Relaxed structures: Sc2In2AlN5

In Sc2In2AlN5, every Al atom was replaced by Ga or Y. Each began in the structure of Sc2In2AlN5, and the atoms and the lattice relaxed within its symmetry.

Sc2In2AlN5 (C2/m), relaxed in PBEsol:
{"group": "C2/m", "cell": {"a": 10.54, "b": 3.169, "c": 7.732, "beta": 119.88}, "sites": [["Al", "2c", 0, 0, 0.5], ["In", "4i", 0.2029, 0, 0.2996], ["N", "2a", 0, 0, 0], ["N", "4i", 0.0894, 0.5, 0.4105], ["N", "4i", 0.1888, 0, 0.7957], ["Sc", "4i", 0.0978, 0.5, 0.8934]]}

Sc2In2GaN5 (C2/m), relaxed in PBEsol:
{"group": "C2/m", "cell": {"a": 10.593, "b": 3.19, "c": 7.761, "beta": 119.56}, "sites": [["Ga", "2c", 0, 0, 0.5], ["In", "4i", 0.2033, 0, 0.2983], ["N", "2a", 0, 0, 0], ["N", "4i", 0.0931, 0.5, 0.4089], ["N", "4i", 0.1937, 0, 0.8033], ["Sc", "4i", 0.0981, 0.5, 0.8944]]}

Sc2In2YN5 (C2/m), relaxed in r2SCAN:
{"group": "C2/m", "cell": {"a": 10.759, "b": 3.301, "c": 8.064, "beta": 118.89}, "sites": [["In", "4i", 0.1977, 0, 0.2943], ["N", "2a", 0, 0, 0], ["N", "4i", 0.0991, 0.5, 0.3916], ["N", "4i", 0.1995, 0, 0.8146], ["Sc", "4i", 0.1028, 0.5, 0.9079], ["Y", "2c", 0, 0, 0.5]]}
